Relaxed structures: Ni3In2S2

One point defect at a time was put into Ni3In2S2: In vacancy (8-fold site); Ni-on-In antisite (6-fold site). The perfect cell has 28 atoms. Its lattice was held, and the atoms relaxed.

Ni3In2S2 (R-3m), relaxed in PBEsol (SIESTA):
{"group": "R-3m", "cell": {"a": 5.323, "c": 13.462}, "sites": [["In", "3a", 0, 0, 0], ["In", "3b", 0, 0, 0.5], ["Ni", "9d", 0, 0.5, 0.5], ["S", "6c", 0, 0, 0.28]]}

A neutral In vacancy (8-fold site) in Ni3In2S2 (R-3m), 28-atom cell, relaxed in PBE (VASP):
{"group": "R-3m", "cell": {"a": 10.866, "c": 13.642}, "sites": [["In", "3a", 0, 0, 0], ["In", "9d", 0, 0.5, 0.5], ["In", "9e", 0, 0.5, 0], ["Ni", "18g", 0, 0.2558, 0.5], ["Ni", "18h", 0.0831, 0.1662, 0.1656], ["S", "6c", 0, 0, 0.2765], ["S", "18h", 0.0047, 0.5024, 0.2755]]}

A neutral In vacancy (8-fold site) in Ni3In2S2 (R-3m), 28-atom cell, relaxed in PBEsol (SIESTA):
{"group": "R-3m", "cell": {"a": 10.645, "c": 13.462}, "sites": [["In", "3a", 0, 0, 0], ["In", "9d", 0, 0.5, 0.5], ["In", "9e", 0, 0.5, 0], ["Ni", "18g", 0, 0.2532, 0.5], ["Ni", "18h", 0.0832, 0.1665, 0.1657], ["S", "6c", 0, 0, 0.2806], ["S", "18h", 0.005, 0.5025, 0.2789]]}

A neutral Ni-on-In antisite (6-fold site) in Ni3In2S2 (R-3m), 28-atom cell, spin-polarized, relaxed in PBE (VASP):
{"group": "R-3m", "cell": {"a": 10.866, "c": 13.642}, "sites": [["In", "3b", 0, 0, 0.5], ["In", "9d", 0, 0.5, 0.5], ["In", "9e", 0, 0.5, 0], ["Ni", "3a", 0, 0, 0], ["Ni", "18g", 0, 0.2506, 0.5], ["Ni", "18h", 0.0827, 0.1654, 0.1661], ["S", "6c", 0, 0, 0.2755], ["S", "18h", 0.0045, 0.5023, 0.7236]]}

A neutral Ni-on-In antisite (6-fold site) in Ni3In2S2 (R-3m), 28-atom cell, spin-polarized, relaxed in PBEsol (SIESTA):
{"group": "R-3m", "cell": {"a": 10.645, "c": 13.462}, "sites": [["In", "3b", 0, 0, 0.5], ["In", "9d", 0, 0.5, 0.5], ["In", "9e", 0, 0.5, 0], ["Ni", "3a", 0, 0, 0], ["Ni", "18g", 0, 0.2508, 0.5], ["Ni", "18h", 0.0823, 0.1646, 0.167], ["S", "6c", 0, 0, 0.2804], ["S", "18h", 0.0071, 0.5036, 0.7204]]}
